Relaxed structures: TiSnS2Se2

In TiSnS2Se2, one Sn atom in 4 was replaced by Ga, In or Bi. All runs used one cell of 24 atoms, in which the atoms and the lattice relaxed.

TiSnS2Se2 (P3m1), relaxed in PBE+D3(BJ) (VASP):
{"group": "P3m1", "cell": {"a": 3.585, "c": 11.847}, "sites": [["S", "1b", "1/3", "2/3", 0.996], ["S", "1c", "2/3", "1/3", 0.2505], ["Se", "1a", 0, 0, 0.7544], ["Se", "1b", "1/3", "2/3", 0.4986], ["Sn", "1a", 0, 0, 0.1234], ["Ti", "1c", "2/3", "1/3", 0.6271]]}

Ga substituting for Sn in TiSnS2Se2 (P3m1), 1 in 4, relaxed in PBE+D3(BJ) (VASP):
{"group": "P3m1", "cell": {"a": 7.135, "c": 11.471}, "sites": [["Ga", "1a", 0, 0, 0.1226], ["S", "1b", "1/3", "2/3", 0.2545], ["S", "1c", "2/3", "1/3", 0.9894], ["S", "3d", 0.1621, 0.3241, 0.9949], ["S", "3d", 0.324, 0.162, 0.2486], ["Se", "1a", 0, 0, 0.7597], ["Se", "1c", "2/3", "1/3", 0.4954], ["Se", "3d", 0.0008, 0.5004, 0.7598], ["Se", "3d", 0.1664, 0.3328, 0.4958], ["Sn", "3d", 0.0001, 0.5, 0.1224], ["Ti", "1b", "1/3", "2/3", 0.6281], ["Ti", "3d", 0.3339, 0.1669, 0.6286]]}

In substituting for Sn in TiSnS2Se2 (P3m1), 1 in 4, relaxed in PBE+D3(BJ) (VASP):
{"group": "P3m1", "cell": {"a": 7.207, "c": 11.476}, "sites": [["In", "1a", 0, 0, 0.1233], ["S", "1b", "1/3", "2/3", 0.254], ["S", "1c", "2/3", "1/3", 0.99], ["S", "3d", 0.1692, 0.3385, 0.9914], ["S", "3d", 0.3394, 0.1697, 0.2529], ["Se", "1a", 0, 0, 0.7583], ["Se", "1c", "2/3", "1/3", 0.4976], ["Se", "3d", 0.001, 0.5005, 0.7578], ["Se", "3d", 0.1663, 0.3327, 0.4968], ["Sn", "3d", 0, 0.5, 0.1225], ["Ti", "1b", "1/3", "2/3", 0.6274], ["Ti", "3d", 0.3336, 0.1668, 0.6283]]}

Bi substituting for Sn in TiSnS2Se2 (P3m1), 1 in 4, relaxed in PBE+D3(BJ) (VASP):
{"group": "P3m1", "cell": {"a": 7.24, "c": 11.773}, "sites": [["Bi", "1a", 0, 0, 0.1237], ["S", "1b", "1/3", "2/3", 0.25], ["S", "1c", "2/3", "1/3", 0.9946], ["S", "3d", 0.1754, 0.3509, 0.9908], ["S", "3d", 0.3519, 0.1759, 0.2547], ["Se", "1a", 0, 0, 0.7552], ["Se", "1c", "2/3", "1/3", 0.5012], ["Se", "3d", 0.0005, 0.5003, 0.754], ["Se", "3d", 0.1664, 0.3328, 0.4994], ["Sn", "3d", 0.5, 0, 0.1226], ["Ti", "1b", "1/3", "2/3", 0.6276], ["Ti", "3d", 0.3329, 0.1665, 0.6277]]}
